Relaxed structures: RbAsF6

In RbAsF6, every Rb atom was replaced by K or Cs. Each began in the structure of RbAsF6, and the atoms and the lattice relaxed within its symmetry.

RbAsF6 (R-3), relaxed in PBEsol (VASP):
{"group": "R-3", "cell": {"a": 7.553, "c": 7.501}, "sites": [["As", "3a", 0, 0, 0], ["F", "18f", 0.072, 0.8572, 0.1373], ["Rb", "3b", 0, 0, 0.5]]}

RbAsF6 (R-3), relaxed in LDA (GPAW):
{"group": "R-3", "cell": {"a": 7.16, "c": 7.149}, "sites": [["As", "3a", 0, 0, 0], ["F", "18f", 0.0552, 0.8352, 0.1431], ["Rb", "3b", 0, 0, 0.5]]}

KAsF6 (R-3), relaxed in PBEsol (VASP):
{"group": "R-3", "cell": {"a": 7.401, "c": 7.217}, "sites": [["As", "3a", 0, 0, 0], ["F", "18f", 0.0759, 0.8567, 0.1432], ["K", "3b", 0, 0, 0.5]]}

KAsF6 (R-3), relaxed in LDA (GPAW):
{"group": "R-3", "cell": {"a": 7.02, "c": 6.858}, "sites": [["As", "3a", 0, 0, 0], ["F", "18f", 0.0635, 0.8378, 0.1499], ["K", "3b", 0, 0, 0.5]]}

CsAsF6 (R-3), relaxed in LDA (GPAW):
{"group": "R-3", "cell": {"a": 7.37, "c": 7.532}, "sites": [["As", "3a", 0, 0, 0], ["Cs", "3b", 0, 0, 0.5], ["F", "18f", 0.0451, 0.8334, 0.1352]]}

CsAsF6 (R-3), held on the lattice of RbAsF6, relaxed in LDA (GPAW):
{"group": "R-3", "cell": {"a": 7.161, "c": 7.148}, "sites": [["As", "3a", 0, 0, 0], ["Cs", "3b", 0, 0, 0.5], ["F", "18f", 0.039, 0.8236, 0.1411]]}
